Relaxed structures: Hf3TiS3Se5

Sheets with different numbers of (100) layers were taken from layered Hf3TiS3Se5, stacked as in the bulk. Indices refer to the conventional cell of the ordered crystal (Pm). Each sheet stands free in vacuum, and its atoms and in-plane lattice relaxed.

Hf3TiS3Se5 (Pm), relaxed in rVV10:
{"group": "Pm", "cell": {"a": 6.059, "b": 3.702, "c": 12.796, "beta": 90.67}, "sites": [["Hf", "1a", 0.9979, 0, 0.4983], ["Hf", "1b", 0.9925, 0.5, 0.7506], ["Hf", "1b", 0.9961, 0.5, 0.247], ["S", "1a", 0.7693, 0, 0.1615], ["S", "1b", 0.2298, 0.5, 0.5859], ["S", "1b", 0.7622, 0.5, 0.4123], ["Se", "1a", 0.2549, 0, 0.8396], ["Se", "1a", 0.2705, 0, 0.3345], ["Se", "1a", 0.7236, 0, 0.6646], ["Se", "1b", 0.2591, 0.5, 0.0793], ["Se", "1b", 0.7448, 0.5, 0.9241], ["Ti", "1a", 0.9995, 0, 0.0025]]}

Hf3TiS3Se5 (Pm), relaxed in r2SCAN+rVV10:
{"group": "Pm", "cell": {"a": 6.073, "b": 3.662, "c": 12.66, "beta": 90.62}, "sites": [["Hf", "1a", 0.9973, 0, 0.4987], ["Hf", "1b", 0.9925, 0.5, 0.7509], ["Hf", "1b", 0.9976, 0.5, 0.2472], ["S", "1a", 0.773, 0, 0.1614], ["S", "1b", 0.2266, 0.5, 0.5859], ["S", "1b", 0.7654, 0.5, 0.4122], ["Se", "1a", 0.2501, 0, 0.8392], ["Se", "1a", 0.265, 0, 0.3344], ["Se", "1a", 0.7291, 0, 0.6648], ["Se", "1b", 0.254, 0.5, 0.0789], ["Se", "1b", 0.7495, 0.5, 0.924], ["Ti", "1a", 0, 0, 0.0024]]}

A sheet of Hf3TiS3Se5 (Pm), 1 layer, relaxed in r2SCAN+D3(BJ):
12
Lattice="3.6699 0 0 0 12.6699 0 0 0 16.3138" pbc="T T F"
Se 0 4.236 6.497
Se 1.835 0.926 6.639
S 1.835 7.455 6.763
S 0 10.598 6.842
Hf 1.835 3.15 8.088
Hf 0 6.35 8.147
Hf 1.835 9.54 8.207
Ti 0 12.645 8.18
S 1.835 5.246 9.521
Se 0 2.071 9.669
Se 1.835 11.711 9.733
Se 0 8.426 9.812

A sheet of Hf3TiS3Se5 (Pm), 1 layer, relaxed in rVV10:
12
Lattice="3.7066 0 0 0 12.791 0 0 0 16.3138" pbc="T T F"
Se 0 4.275 6.469
Se 1.853 0.937 6.61
S 1.853 7.522 6.746
S 0 10.699 6.822
Hf 1.853 3.182 8.089
Hf 0 6.414 8.152
Hf 1.853 9.634 8.196
Ti 0 12.766 8.177
S 1.853 5.296 9.54
Se 0 2.085 9.698
Se 0 8.509 9.841
Se 1.853 11.821 9.758

A sheet of Hf3TiS3Se5 (Pm), 1 layer, relaxed in r2SCAN+rVV10:
12
Lattice="3.6672 0 0 0 12.6607 0 0 0 16.3138" pbc="T T F"
Se 0 4.233 6.499
Se 1.834 0.927 6.639
S 1.834 7.448 6.761
S 0 10.591 6.84
Hf 1.834 3.148 8.09
Hf 0 6.345 8.148
Hf 1.834 9.533 8.206
Ti 0 12.636 8.18
S 1.834 5.243 9.524
Se 0 2.069 9.67
Se 1.834 11.702 9.732
Se 0 8.421 9.811

A sheet of Hf3TiS3Se5 (Pm), 2 layers, relaxed in r2SCAN+D3(BJ):
24
Lattice="3.6662 0 0 0 12.66 0 0 0 22.3736" pbc="T T F"
Se 0 4.228 6.492
Se 1.833 0.927 6.635
S 1.833 7.441 6.743
S 0 10.597 6.818
Hf 1.833 3.147 8.084
Hf 0 6.347 8.138
Hf 1.833 9.531 8.174
Ti 0 12.634 8.181
S 1.833 5.247 9.516
Se 0 2.065 9.664
Se 1.833 11.687 9.719
Se 0 8.427 9.785
Se 0 4.297 12.6
Se 1.833 1.015 12.718
S 1.833 7.5 12.832
S 0 10.666 12.878
Ti 0 0.041 14.234
Hf 1.833 3.222 14.197
Hf 0 6.415 14.231
Hf 1.833 9.603 14.246
S 1.833 5.322 15.618
Se 0 2.121 15.76
Se 1.833 11.761 15.785
Se 0 8.51 15.865

A sheet of Hf3TiS3Se5 (Pm), 2 layers, relaxed in rVV10:
24
Lattice="3.7057 0 0 0 12.7909 0 0 0 22.3736" pbc="T T F"
Se 0 4.276 6.466
Se 1.853 0.937 6.609
S 1.853 7.513 6.734
S 0 10.706 6.802
Hf 1.853 3.184 8.082
Hf 0 6.419 8.152
Hf 1.853 9.633 8.164
Ti 0 12.769 8.183
S 1.853 5.299 9.541
Se 0 2.086 9.695
Se 1.853 11.807 9.749
Se 0 8.519 9.821
Se 0 4.338 12.568
Se 1.853 1.026 12.688
S 1.853 7.574 12.807
S 0 10.774 12.85
Ti 0 0.037 14.226
Hf 1.853 3.257 14.202
Hf 0 6.482 14.227
Hf 1.853 9.703 14.231
S 1.853 5.379 15.632
Se 0 2.136 15.789
Se 1.853 11.878 15.807
Se 0 8.598 15.888

A sheet of Hf3TiS3Se5 (Pm), 2 layers, relaxed in r2SCAN+rVV10:
24
Lattice="3.6658 0 0 0 12.6585 0 0 0 22.3736" pbc="T T F"
Se 0 4.227 6.491
Se 1.833 0.927 6.63
S 1.833 7.437 6.739
S 0 10.593 6.811
Hf 1.833 3.146 8.083
Hf 0 6.344 8.136
Hf 1.833 9.528 8.17
Ti 0 12.631 8.174
S 1.833 5.245 9.516
Se 0 2.063 9.663
Se 1.833 11.684 9.715
Se 0 8.425 9.783
Se 0 4.298 12.601
Se 1.833 1.016 12.722
S 1.833 7.5 12.833
S 0 10.666 12.88
Ti 0 0.043 14.241
Hf 1.833 3.224 14.2
Hf 0 6.415 14.234
Hf 1.833 9.603 14.249
S 1.833 5.323 15.622
Se 0 2.124 15.764
Se 1.833 11.76 15.79
Se 0 8.509 15.868
